Relaxed structures: Ni6GaAl5

One point defect at a time was put into Ni6GaAl5: Al vacancy (site 2 of 3); Al vacancy (site 3 of 3); Ga-on-Ni antisite (next to 6 Al and 2 Ga). The perfect cell has 36 atoms. Its lattice was held, and the atoms relaxed.

A neutral Al vacancy (site 2 of 3) in Ni6GaAl5 (Cmmm), 36-atom cell, relaxed in r2SCAN:
35
Lattice="-4.0591 0 5.7038 2.0295 -6.0952 5.7038 2.0295 6.0952 5.7038" pbc="T T T"
Ni -0.011 -0.005 1.428
Ni 0.011 -0.005 4.276
Al 2.018 -4.051 5.709
Al -0.021 -2.065 5.707
Ga -2.03 -0.014 5.704
Al 0.011 2.044 5.699
Ni -0.016 -4.065 7.136
Ni -2.03 -2.055 7.124
Ni 2.025 -2.021 7.129
Ni 0.009 0.001 7.125
Ni -2.023 2.029 7.131
Ni 2.04 2.033 7.127
Ni 0.005 4.069 7.123
Al -2.027 -0.011 8.545
Al 2.03 -4.058 8.556
Al -0.005 -2.032 8.557
Al 2.03 0.008 8.556
Al 0.012 2.038 8.57
Al -2.025 4.064 8.554
Al 2.03 4.051 8.556
Al -0.002 6.084 8.566
Ni -0.006 -4.066 9.98
Ni -2.035 -2.026 9.988
Ni 2.034 -2.021 9.983
Ni -0.001 0.006 9.967
Ni -2.014 2.03 9.975
Ni 2.019 2.033 9.985
Ni 0.001 4.04 9.987
Al 0 -2.033 11.408
Ga -1.99 0.037 11.406
Ga 1.99 0.037 11.409
Al -2.009 4.031 11.405
Ni 0.001 0.006 12.848
Al -0.012 2.038 14.245
Ni -0.009 0.001 15.69

A neutral Al vacancy (site 2 of 3) in Ni6GaAl5 (Cmmm), 36-atom cell, relaxed in PBEsol:
35
Lattice="-4.0543 0 5.7081 2.0272 -6.0871 5.7081 2.0272 6.0871 5.7081" pbc="T T T"
Ni -0.013 -0.008 1.428
Ni 0.013 -0.008 4.28
Al 2.015 -4.047 5.714
Al -0.027 -2.066 5.712
Ga -2.027 -0.015 5.708
Al 0.012 2.04 5.702
Ni -0.019 -4.061 7.144
Ni -2.028 -2.054 7.13
Ni 2.02 -2.016 7.134
Ni 0.01 0 7.127
Ni -2.02 2.025 7.136
Ni 2.042 2.028 7.127
Ni 0.008 4.066 7.124
Al 2.027 -4.052 8.562
Al -0.005 -2.027 8.567
Al -2.024 -0.012 8.551
Al 2.027 0.009 8.562
Al 0.014 2.035 8.578
Al 2.027 4.043 8.562
Al -2.022 4.06 8.557
Al -0.003 6.075 8.573
Ni -0.007 -4.062 9.989
Ni -2.035 -2.022 10.001
Ni 2.035 -2.016 9.991
Ni -0.001 0.014 9.981
Ni -2.008 2.026 9.98
Ni 2.012 2.028 9.998
Ni 0.001 4.033 9.994
Al 0 -2.029 11.416
Ga -1.987 0.039 11.414
Ga 1.987 0.039 11.419
Al -2 4.021 11.412
Ni 0.001 0.014 12.852
Al -0.014 2.035 14.255
Ni -0.01 0 15.706

A neutral Al vacancy (site 3 of 3) in Ni6GaAl5 (Cmmm), 36-atom cell, relaxed in r2SCAN:
35
Lattice="-4.0591 0 5.7038 2.0295 -6.0952 5.7038 2.0295 6.0952 5.7038" pbc="T T T"
Ni -0.006 0 1.435
Ni -0.003 -0.009 4.276
Al 2.016 -4.051 5.69
Al 0 -2.054 5.704
Ga -2.034 -0.006 5.706
Al 0 2.043 5.704
Ni -0.016 -4.066 7.14
Ni -2.028 -2.047 7.129
Ni 2.023 -2.033 7.137
Ni 0.003 -0.009 7.131
Ni -2.037 2.032 7.131
Ni 2.053 2.031 7.13
Ni 0.006 4.069 7.13
Al 0.013 2.036 8.549
Al -0.021 -6.076 8.559
Al 2.017 -4.059 8.562
Al -0.025 -2.06 8.559
Al -2.03 -0.013 8.556
Al 2.05 0.019 8.552
Al 2.054 4.035 8.553
Ni -0.023 -4.064 9.981
Ni -2.031 -2.047 9.982
Ni 2.023 -2.026 9.981
Ni 0.006 0 9.972
Ni -2.022 2.032 9.98
Ni 2.045 2.029 9.971
Ni 0.006 4.063 9.974
Al -0.005 -2.034 11.413
Ga -2.025 -0.006 11.405
Ga 2.03 0.007 11.408
Al 0.014 2.044 11.421
Al -2.025 4.062 11.402
Ni 0.001 0.024 12.841
Al 0 -2.023 14.26
Ni -0.001 0.024 15.679

A neutral Al vacancy (site 3 of 3) in Ni6GaAl5 (Cmmm), 36-atom cell, relaxed in PBEsol:
35
Lattice="-4.0543 0 5.7081 2.0272 -6.0871 5.7081 2.0272 6.0871 5.7081" pbc="T T T"
Ni -0.008 -0.001 1.438
Ni -0.005 -0.01 4.28
Al 2.012 -4.047 5.691
Al 0 -2.051 5.708
Ga -2.033 -0.008 5.712
Al 0 2.039 5.708
Ni -0.016 -4.062 7.147
Ni -2.026 -2.044 7.134
Ni 2.019 -2.028 7.145
Ni 0.005 -0.01 7.136
Ni -2.036 2.028 7.136
Ni 2.05 2.028 7.131
Ni 0.008 4.067 7.135
Al -0.026 -6.063 8.567
Al 2.015 -4.054 8.57
Al -0.03 -2.063 8.566
Al -2.027 -0.013 8.562
Al 2.053 0.024 8.558
Al 0.013 2.033 8.555
Al 2.057 4.024 8.558
Ni -0.023 -4.059 9.994
Ni -2.028 -2.044 9.991
Ni 2.019 -2.02 9.989
Ni 0.008 -0.001 9.978
Ni -2.019 2.028 9.988
Ni 2.043 2.025 9.977
Ni 0.008 4.059 9.979
Al -0.005 -2.029 11.424
Ga -2.022 -0.008 11.413
Ga 2.027 0.009 11.416
Al 0.015 2.041 11.434
Al -2.022 4.058 11.409
Ni 0.001 0.025 12.85
Al 0 -2.02 14.27
Ni -0.001 0.025 15.691

A neutral Ga-on-Ni antisite (next to 6 Al and 2 Ga) in Ni6GaAl5 (Cmmm), 36-atom cell, relaxed in r2SCAN:
36
Lattice="-4.0591 0 5.7038 2.0295 -6.0952 5.7038 2.0295 6.0952 5.7038" pbc="T T T"
Ga -0.007 0 1.417
Ni 0.053 0 4.187
Ga -1.923 0 5.643
Al 0.003 -2.039 5.702
Al 0.003 2.039 5.702
Ni 0.012 -4.076 7.146
Ni -2.041 -2.024 7.118
Ni 2.03 -2.008 7.134
Ni 0.026 0 7.128
Ni -2.041 2.024 7.118
Ni 2.03 2.008 7.134
Ni 0.012 4.076 7.146
Al 0.003 -2.035 8.548
Al 0.003 2.035 8.548
Al -2.032 -4.061 8.56
Al 2.029 -3.969 8.598
Al -1.936 0 8.564
Al 2.031 0 8.567
Al 2.029 3.969 8.598
Al -2.032 4.061 8.56
Ni -2.025 -1.995 9.945
Ni -2.025 1.995 9.945
Ni 0.001 -4.046 9.981
Ni 2.025 -2.002 10.013
Ni -0.009 0 9.968
Ni 2.025 2.002 10.013
Ni 0.001 4.046 9.981
Al -2.028 -3.954 11.361
Al -0.003 -2.037 11.416
Ga -2.03 0 11.403
Ga 1.923 0 11.392
Al -0.003 2.037 11.416
Al -2.028 3.954 11.361
Ni -0.023 0 12.856
Al 1.93 0 14.329
Ni -0.045 0 15.773

A neutral Ga-on-Ni antisite (next to 6 Al and 2 Ga) in Ni6GaAl5 (Cmmm), 36-atom cell, relaxed in PBEsol:
36
Lattice="-4.0543 0 5.7081 2.0272 -6.0871 5.7081 2.0272 6.0871 5.7081" pbc="T T T"
Ga -0.01 0 1.415
Ni 0.055 0 4.192
Ga -1.92 0 5.647
Al 0.003 -2.035 5.707
Al 0.003 2.035 5.707
Ni -2.038 -2.022 7.122
Ni 2.028 -2.004 7.139
Ni 0.027 0 7.131
Ni -2.038 2.022 7.122
Ni 2.028 2.004 7.139
Ni 0.013 -4.073 7.151
Ni 0.013 4.073 7.151
Al -2.03 -4.055 8.567
Al 2.027 -3.963 8.605
Al 0.004 -2.033 8.554
Al -1.934 0 8.567
Al 2.029 0 8.574
Al 0.004 2.033 8.554
Al 2.027 3.963 8.605
Al -2.03 4.055 8.567
Ni 0.001 -4.041 9.989
Ni -2.023 -1.989 9.95
Ni 2.023 -1.998 10.023
Ni -0.011 0 9.974
Ni -2.023 1.989 9.95
Ni 2.023 1.998 10.023
Ni 0.001 4.041 9.989
Al -2.025 -3.947 11.368
Al -0.003 -2.032 11.424
Ga -2.026 0 11.412
Ga 1.917 0 11.401
Al -0.003 2.032 11.424
Al -2.025 3.947 11.368
Ni -0.024 0 12.868
Al 1.927 0 14.342
Ni -0.047 0 15.789
